Relaxed structures: Mn2AsCl

In Mn2AsCl, every As atom was replaced by P, Sb or Bi. Each began in the structure of Mn2AsCl, and the atoms and the lattice relaxed within its symmetry.

Mn2PCl (P4mm), held on the lattice of Mn2AsCl, spin-polarized, relaxed in rev-vdW-DF2 (VASP):
{"group": "P4mm", "cell": {"a": 3.903, "c": 5.33}, "sites": [["Cl", "1a", 0, 0, 0.7351], ["Mn", "2c", 0, 0.5, 0.0069], ["P", "1b", 0.5, 0.5, 0.2512]]}
